Relaxed structures: Sn2S2SeTe

A uniaxial stress strained Sn2S2SeTe along [1-100]. Positive strain is tensile. Indices refer to the conventional cell of the ordered crystal (P3m1). The atoms and the rest of the lattice relaxed, so that the only stress is the imposed one.

Sn2S2SeTe (P3m1), relaxed in r2SCAN+D3(BJ) (our DFT code):
{"group": "P3m1", "cell": {"a": 3.802, "c": 12.434}, "sites": [["S", "1a", 0, 0, 0.9965], ["S", "1c", "2/3", "1/3", 0.7618], ["Se", "1b", "1/3", "2/3", 0.2378], ["Sn", "1b", "1/3", "2/3", 0.6476], ["Sn", "1c", "2/3", "1/3", 0.1105], ["Te", "1a", 0, 0, 0.4958]]}

Sn2S2SeTe (P3m1), relaxed in rVV10 (our DFT code):
{"group": "P3m1", "cell": {"a": 3.888, "c": 12.22}, "sites": [["S", "1a", 0, 0, 0.9911], ["S", "1c", "2/3", "1/3", 0.7678], ["Se", "1b", "1/3", "2/3", 0.2438], ["Sn", "1b", "1/3", "2/3", 0.6495], ["Sn", "1c", "2/3", "1/3", 0.1101], ["Te", "1a", 0, 0, 0.4877]]}

Sn2S2SeTe (P3m1), relaxed in HSE06+D3(BJ) (our DFT code):
{"group": "P3m1", "cell": {"a": 3.764, "c": 11.882}, "sites": [["S", "1a", 0, 0, 0.9933], ["S", "1c", "2/3", "1/3", 0.7647], ["Se", "1b", "1/3", "2/3", 0.2437], ["Sn", "1b", "1/3", "2/3", 0.646], ["Sn", "1c", "2/3", "1/3", 0.1114], ["Te", "1a", 0, 0, 0.491]]}

Sn2S2SeTe (P3m1), relaxed in vdW-DF-cx (SIESTA):
{"group": "P3m1", "cell": {"a": 3.834, "c": 12.181}, "sites": [["S", "1a", 0, 0, 0.9897], ["S", "1c", "2/3", "1/3", 0.7691], ["Se", "1b", "1/3", "2/3", 0.2435], ["Sn", "1b", "1/3", "2/3", 0.6497], ["Sn", "1c", "2/3", "1/3", 0.1096], ["Te", "1a", 0, 0, 0.4885]]}

Sn2S2SeTe (P3m1), -1% uniaxial strain along [1-100], relaxed in r2SCAN+D3(BJ) (our DFT code):
{"group": "Cm", "cell": {"a": 6.519, "b": 3.817, "c": 12.466, "beta": 90.02}, "sites": [["S", "2a", 0.0021, 0, 0.0035], ["S", "2a", 0.1658, 0.5, 0.2383], ["Se", "2a", 0.3349, 0, 0.7621], ["Sn", "2a", 0.1688, 0.5, 0.8894], ["Sn", "2a", 0.3322, 0, 0.3525], ["Te", "2a", 0.4962, 0.5, 0.5043]]}

Sn2S2SeTe (P3m1), -1% uniaxial strain along [1-100], relaxed in rVV10 (our DFT code):
{"group": "Cm", "cell": {"a": 6.667, "b": 3.904, "c": 12.263, "beta": 90.01}, "sites": [["S", "2a", 0.0025, 0, 0.0087], ["S", "2a", 0.1655, 0.5, 0.2323], ["Se", "2a", 0.3352, 0, 0.7563], ["Sn", "2a", 0.1691, 0.5, 0.8899], ["Sn", "2a", 0.3319, 0, 0.3504], ["Te", "2a", 0.4958, 0.5, 0.5124]]}

Sn2S2SeTe (P3m1), -1% uniaxial strain along [1-100], relaxed in HSE06+D3(BJ) (our DFT code):
{"group": "Cm", "cell": {"a": 6.456, "b": 3.78, "c": 11.915, "beta": 90.02}, "sites": [["S", "2a", 0.0034, 0, 0.9935], ["S", "2a", 0.1649, 0.5, 0.7645], ["Se", "2a", 0.3361, 0, 0.2439], ["Sn", "2a", 0.1699, 0.5, 0.1116], ["Sn", "2a", 0.3309, 0, 0.646], ["Te", "2a", 0.4948, 0.5, 0.4906]]}

Sn2S2SeTe (P3m1), -1% uniaxial strain along [1-100], relaxed in vdW-DF-cx (SIESTA):
{"group": "Cm", "cell": {"a": 6.574, "b": 3.85, "c": 12.2, "beta": 90.12}, "sites": [["S", "2a", 0.0041, 0, 0.9901], ["S", "2a", 0.1648, 0.5, 0.7687], ["Se", "2a", 0.337, 0, 0.2442], ["Sn", "2a", 0.1707, 0.5, 0.1101], ["Sn", "2a", 0.3301, 0, 0.6493], ["Te", "2a", 0.4934, 0.5, 0.4876]]}

Sn2S2SeTe (P3m1), -0.5% uniaxial strain along [1-100], relaxed in r2SCAN+D3(BJ) (our DFT code):
{"group": "Cm", "cell": {"a": 6.552, "b": 3.809, "c": 12.451, "beta": 90.01}, "sites": [["S", "2a", 0.0009, 0, 0.0035], ["S", "2a", 0.1664, 0.5, 0.2382], ["Se", "2a", 0.334, 0, 0.7621], ["Sn", "2a", 0.1675, 0.5, 0.8895], ["Sn", "2a", 0.333, 0, 0.3524], ["Te", "2a", 0.4982, 0.5, 0.5042]]}

Sn2S2SeTe (P3m1), -0.5% uniaxial strain along [1-100], relaxed in rVV10 (our DFT code):
{"group": "Cm", "cell": {"a": 6.7, "b": 3.896, "c": 12.243, "beta": 90.0}, "sites": [["S", "2a", 0.0011, 0, 0.9913], ["S", "2a", 0.1662, 0.5, 0.7677], ["Se", "2a", 0.3343, 0, 0.2437], ["Sn", "2a", 0.1678, 0.5, 0.1101], ["Sn", "2a", 0.3327, 0, 0.6495], ["Te", "2a", 0.4979, 0.5, 0.4877]]}

Sn2S2SeTe (P3m1), -0.5% uniaxial strain along [1-100], relaxed in HSE06+D3(BJ) (our DFT code):
{"group": "Cm", "cell": {"a": 6.489, "b": 3.772, "c": 11.901, "beta": 90.04}, "sites": [["S", "2a", 0.0016, 0, 0.9934], ["S", "2a", 0.1658, 0.5, 0.7645], ["Se", "2a", 0.3349, 0, 0.2438], ["Sn", "2a", 0.1683, 0.5, 0.1115], ["Sn", "2a", 0.332, 0, 0.646], ["Te", "2a", 0.4974, 0.5, 0.4908]]}

Sn2S2SeTe (P3m1), -0.5% uniaxial strain along [1-100], relaxed in vdW-DF-cx (SIESTA):
{"group": "Cm", "cell": {"a": 6.607, "b": 3.841, "c": 12.189, "beta": 90.08}, "sites": [["S", "2a", 0.0022, 0, 0.9898], ["S", "2a", 0.1656, 0.5, 0.769], ["Se", "2a", 0.3354, 0, 0.2438], ["Sn", "2a", 0.1688, 0.5, 0.1098], ["Sn", "2a", 0.3316, 0, 0.6496], ["Te", "2a", 0.4964, 0.5, 0.488]]}

Sn2S2SeTe (P3m1), +0.5% uniaxial strain along [1-100], relaxed in r2SCAN+D3(BJ) (our DFT code):
{"group": "Cm", "cell": {"a": 6.618, "b": 3.795, "c": 12.416, "beta": 90.02}, "sites": [["S", "2a", 0.0013, 0, 0.0036], ["S", "2a", 0.3325, 0, 0.2382], ["Se", "2a", 0.1677, 0.5, 0.7622], ["Sn", "2a", 0.1659, 0.5, 0.3524], ["Sn", "2a", 0.3346, 0, 0.8896], ["Te", "2a", 0.498, 0.5, 0.504]]}

Sn2S2SeTe (P3m1), +0.5% uniaxial strain along [1-100], relaxed in rVV10 (our DFT code):
{"group": "Cm", "cell": {"a": 6.768, "b": 3.879, "c": 12.206, "beta": 90.01}, "sites": [["S", "2a", 0.0013, 0, 0.0088], ["S", "2a", 0.3326, 0, 0.2322], ["Se", "2a", 0.1677, 0.5, 0.7562], ["Sn", "2a", 0.166, 0.5, 0.3506], ["Sn", "2a", 0.3347, 0, 0.8899], ["Te", "2a", 0.4978, 0.5, 0.5123]]}

Sn2S2SeTe (P3m1), +0.5% uniaxial strain along [1-100], relaxed in HSE06+D3(BJ) (our DFT code):
{"group": "Cm", "cell": {"a": 6.554, "b": 3.757, "c": 11.867, "beta": 90.01}, "sites": [["S", "2a", 0.0012, 0, 0.9933], ["S", "2a", 0.3326, 0, 0.7646], ["Se", "2a", 0.1677, 0.5, 0.2437], ["Sn", "2a", 0.166, 0.5, 0.646], ["Sn", "2a", 0.3345, 0, 0.1114], ["Te", "2a", 0.4979, 0.5, 0.491]]}

Sn2S2SeTe (P3m1), +0.5% uniaxial strain along [1-100], relaxed in vdW-DF-cx (SIESTA):
{"group": "Cm", "cell": {"a": 6.674, "b": 3.826, "c": 12.136, "beta": 90.06}, "sites": [["S", "2a", 0.0021, 0, 0.9898], ["S", "2a", 0.3324, 0, 0.769], ["Se", "2a", 0.1686, 0.5, 0.2443], ["Sn", "2a", 0.165, 0.5, 0.6493], ["Sn", "2a", 0.3354, 0, 0.1099], ["Te", "2a", 0.4966, 0.5, 0.4877]]}

Sn2S2SeTe (P3m1), +1% uniaxial strain along [1-100], relaxed in r2SCAN+D3(BJ) (our DFT code):
{"group": "Cm", "cell": {"a": 6.651, "b": 3.791, "c": 12.388, "beta": 90.03}, "sites": [["S", "2a", 0.0023, 0, 0.0038], ["S", "2a", 0.3316, 0, 0.2381], ["Se", "2a", 0.1687, 0.5, 0.7621], ["Sn", "2a", 0.1652, 0.5, 0.3525], ["Sn", "2a", 0.3357, 0, 0.8896], ["Te", "2a", 0.4964, 0.5, 0.5039]]}

Sn2S2SeTe (P3m1), +1% uniaxial strain along [1-100], relaxed in rVV10 (our DFT code):
{"group": "Cm", "cell": {"a": 6.801, "b": 3.871, "c": 12.187, "beta": 90.01}, "sites": [["S", "2a", 0.0023, 0, 0.0089], ["S", "2a", 0.332, 0, 0.2321], ["Se", "2a", 0.1686, 0.5, 0.7561], ["Sn", "2a", 0.1655, 0.5, 0.3505], ["Sn", "2a", 0.3358, 0, 0.8899], ["Te", "2a", 0.4958, 0.5, 0.5124]]}

Sn2S2SeTe (P3m1), +1% uniaxial strain along [1-100], relaxed in HSE06+D3(BJ) (our DFT code):
{"group": "Cm", "cell": {"a": 6.586, "b": 3.747, "c": 11.854, "beta": 90.03}, "sites": [["S", "2a", 0.0023, 0, 0.0066], ["S", "2a", 0.3321, 0, 0.2354], ["Se", "2a", 0.1683, 0.5, 0.7563], ["Sn", "2a", 0.1661, 0.5, 0.354], ["Sn", "2a", 0.3355, 0, 0.8886], ["Te", "2a", 0.4957, 0.5, 0.509]]}

Sn2S2SeTe (P3m1), +1% uniaxial strain along [1-100], relaxed in vdW-DF-cx (SIESTA):
{"group": "Cm", "cell": {"a": 6.707, "b": 3.819, "c": 12.116, "beta": 90.01}, "sites": [["S", "2a", 0.003, 0, 0.9895], ["S", "2a", 0.3321, 0, 0.7692], ["Se", "2a", 0.1686, 0.5, 0.2442], ["Sn", "2a", 0.1649, 0.5, 0.6495], ["Sn", "2a", 0.3359, 0, 0.1097], ["Te", "2a", 0.4955, 0.5, 0.4879]]}

Sn2S2SeTe (P3m1), +1% uniaxial strain along [1-100], other dimensions held, relaxed in r2SCAN+D3(BJ) (our DFT code):
{"group": "Cm", "cell": {"a": 6.651, "b": 3.802, "c": 12.436, "beta": 90.0}, "sites": [["S", "2a", 0.0016, 0, 0.0033], ["S", "2a", 0.3323, 0, 0.2386], ["Se", "2a", 0.1681, 0.5, 0.7628], ["Sn", "2a", 0.1656, 0.5, 0.3525], ["Sn", "2a", 0.3351, 0, 0.8896], ["Te", "2a", 0.4973, 0.5, 0.5032]]}

Sn2S2SeTe (P3m1), +1% uniaxial strain along [1-100], other dimensions held, relaxed in rVV10 (our DFT code):
{"group": "Cm", "cell": {"a": 6.801, "b": 3.888, "c": 12.226, "beta": 90.0}, "sites": [["S", "2a", 0.0014, 0, 0.0083], ["S", "2a", 0.3325, 0, 0.2328], ["Se", "2a", 0.168, 0.5, 0.7566], ["Sn", "2a", 0.1659, 0.5, 0.3507], ["Sn", "2a", 0.3349, 0, 0.8898], ["Te", "2a", 0.4972, 0.5, 0.5118]]}

Sn2S2SeTe (P3m1), +1% uniaxial strain along [1-100], other dimensions held, relaxed in HSE06+D3(BJ) (our DFT code):
{"group": "Cm", "cell": {"a": 6.586, "b": 3.765, "c": 11.881, "beta": 90.0}, "sites": [["S", "2a", 0.0014, 0, 0.0062], ["S", "2a", 0.3326, 0, 0.2359], ["Se", "2a", 0.1678, 0.5, 0.7568], ["Sn", "2a", 0.1661, 0.5, 0.3542], ["Sn", "2a", 0.3348, 0, 0.8886], ["Te", "2a", 0.4973, 0.5, 0.5083]]}

Sn2S2SeTe (P3m1), +1% uniaxial strain along [1-100], other dimensions held, relaxed in vdW-DF-cx (SIESTA):
{"group": "Cm", "cell": {"a": 6.707, "b": 3.834, "c": 12.155, "beta": 90.0}, "sites": [["S", "2a", 0.0023, 0, 0.0101], ["S", "2a", 0.3324, 0, 0.2312], ["Se", "2a", 0.1682, 0.5, 0.7566], ["Sn", "2a", 0.1653, 0.5, 0.3504], ["Sn", "2a", 0.3353, 0, 0.8904], ["Te", "2a", 0.4965, 0.5, 0.5112]]}
